Relaxed structures: Ta2Nb2V3C7

The amount of Pb in Ta2Nb2V3C7 was varied, by putting it in place of one V atom (site 2 of 2) in cells of 42 and 28 atoms. In each cell the atoms and the lattice relaxed.

Ta2Nb2V3C7 (R-3m), relaxed in PBEsol:
{"group": "R-3m", "cell": {"a": 3.064, "c": 51.94}, "sites": [["C", "3a", 0, 0, 0], ["C", "6c", 0, 0, 0.1448], ["C", "6c", 0, 0, 0.2891], ["C", "6c", 0, 0, 0.4273], ["Nb", "6c", 0, 0, 0.2137], ["Ta", "6c", 0, 0, 0.0691], ["V", "3b", 0, 0, 0.5], ["V", "6c", 0, 0, 0.3551]]}

Pb substituting for V (site 2 of 2) in Ta2Nb2V3C7 (R-3m), 11.1% Pb, relaxed in r2SCAN:
42
Lattice="-4.6698 -2.696 0 -4.67 2.6962 0 1.5565 -0.8987 -17.6405" pbc="T T T"
Pb -4.669 0.898 -16.551
V -3.112 -1.799 -16.47
V -1.555 0.898 -16.47
C -4.67 -2.63 -15.14
C -6.283 -0.033 -15.14
C -3.056 -0.033 -15.139
Ta -4.67 -0.891 -13.847
Ta -1.551 -0.902 -13.847
Ta -3.12 1.794 -13.847
C -3.112 -1.797 -12.577
C -4.671 0.899 -12.555
C -1.556 0.897 -12.577
Nb -4.668 -2.689 -11.258
Nb -6.232 -0.004 -11.258
Nb -3.108 -0.003 -11.259
C -4.67 -0.895 -9.954
C -1.554 -0.9 -9.955
C -3.116 1.796 -9.954
V -6.228 -1.789 -8.768
V -3.121 -1.8 -8.768
V -4.662 0.894 -8.774
C -6.226 0.003 -7.652
C -3.113 0 -7.652
C -0.002 -0.002 -7.652
Nb -7.783 -0.898 -6.375
Nb -4.671 -0.899 -6.375
Nb -1.558 -0.898 -6.383
C -3.111 -1.795 -5.026
C -4.673 0.901 -5.026
C -1.557 0.896 -5.026
Ta -4.666 -2.693 -3.705
Ta -6.228 -0.005 -3.705
Ta -3.117 0.002 -3.708
C -4.671 -0.898 -2.449
C -1.557 -0.899 -2.435
C -3.115 1.798 -2.449
V -3.164 -1.822 -1.331
V -6.23 -1.741 -1.331
V -4.62 0.87 -1.332
C -4.544 -2.624 -0.088
C -6.226 -0.145 -0.088
C -3.236 0.071 -0.092

Pb substituting for V (site 2 of 2) in Ta2Nb2V3C7 (R-3m), 11.1% Pb, relaxed in PBEsol:
42
Lattice="-4.6385 -2.678 0.0003 -4.6385 2.678 0.0006 1.5478 -0.8936 -17.5266" pbc="T T T"
V -3.091 -1.787 -16.358
Pb -4.637 0.892 -16.435
V -1.544 0.892 -16.358
C -4.638 -2.606 -15.055
C -6.247 -0.036 -15.055
C -3.029 -0.037 -15.055
Ta -4.638 -0.884 -13.754
Ta -1.538 -0.897 -13.755
Ta -3.099 1.781 -13.754
C -3.091 -1.785 -12.489
C -4.639 0.893 -12.465
C -1.545 0.891 -12.489
Nb -4.637 -2.672 -11.183
Nb -6.189 -0.005 -11.183
Nb -3.086 -0.004 -11.184
C -4.638 -0.89 -9.88
C -1.543 -0.895 -9.88
C -3.094 1.783 -9.88
V -6.185 -1.78 -8.714
V -3.097 -1.788 -8.714
V -4.633 0.889 -8.718
C -6.183 0.003 -7.609
C -3.091 -0.001 -7.61
C -0.001 -0.003 -7.61
Nb -7.729 -0.892 -6.333
Nb -4.638 -0.894 -6.334
Nb -1.546 -0.893 -6.339
C -3.089 -1.784 -4.999
C -4.64 0.894 -4.998
C -1.546 0.889 -4.999
Ta -4.634 -2.676 -3.685
Ta -6.184 -0.005 -3.684
Ta -3.094 0.001 -3.685
C -4.638 -0.892 -2.422
C -1.545 -0.893 -2.411
C -3.092 1.785 -2.422
V -6.184 -1.753 -1.317
V -3.12 -1.802 -1.317
V -4.61 0.876 -1.317
C -4.52 -2.61 -0.1
C -6.184 -0.137 -0.1
C -3.21 0.068 -0.102

Pb substituting for V (site 2 of 2) in Ta2Nb2V3C7 (R-3m), 16.7% Pb, relaxed in r2SCAN:
28
Lattice="-3.1119 0 0 1.556 -2.695 0 -1.556 -0.8983 36.1085" pbc="T T T"
Pb -1.556 -0.898 1.191
C 0 -1.797 3.192
Ta -1.556 -2.695 4.329
C -1.556 -0.898 5.697
Nb 0 -1.797 7.01
C -1.556 -2.695 8.299
V -1.556 -0.898 9.445
C 0 -1.797 10.601
Nb -1.556 -2.695 11.882
C -1.556 -0.898 13.227
Ta 0 -1.797 14.519
C -1.556 -2.695 15.788
V -1.556 -0.898 16.976
C -3.112 -1.797 18.104
V -1.556 -2.695 19.22
C -1.556 -0.898 20.417
Ta -3.112 -1.797 21.695
C -1.556 -2.695 22.982
Nb -1.556 -0.898 24.31
C -3.112 -1.797 25.612
V -1.556 -2.695 26.786
C -1.556 -0.898 27.908
Nb -3.112 -1.797 29.2
C -1.556 -2.695 30.546
Ta -1.556 -0.898 31.852
C -3.112 -1.797 33.106
V -1.556 -2.695 34.321
C -1.556 -0.898 35.357

Pb substituting for V (site 2 of 2) in Ta2Nb2V3C7 (R-3m), 16.7% Pb, relaxed in PBEsol:
28
Lattice="-3.0918 0 0 1.5459 -2.6776 0 -1.5459 -0.8925 35.8024" pbc="T T T"
Pb -1.546 -0.893 1.196
C 0 -1.785 3.116
Ta -1.546 -2.678 4.291
C -1.546 -0.893 5.63
Nb 0 -1.785 6.931
C -1.546 -2.678 8.219
V -1.546 -0.893 9.361
C 0 -1.785 10.489
Nb -1.546 -2.678 11.768
C -1.546 -0.893 13.101
Ta 0 -1.785 14.393
C -1.546 -2.678 15.665
V -1.546 -0.893 16.823
C -3.092 -1.785 17.949
V -1.546 -2.678 19.063
C -1.546 -0.893 20.23
Ta -3.092 -1.785 21.511
C -1.546 -2.678 22.797
Nb -1.546 -0.893 24.112
C -3.092 -1.785 25.411
V -1.546 -2.678 26.565
C -1.546 -0.893 27.674
Nb -3.092 -1.785 28.962
C -1.546 -2.678 30.296
Ta -1.546 -0.893 31.599
C -3.092 -1.785 32.859
V -1.546 -2.678 34.035
C -1.546 -0.893 35.089
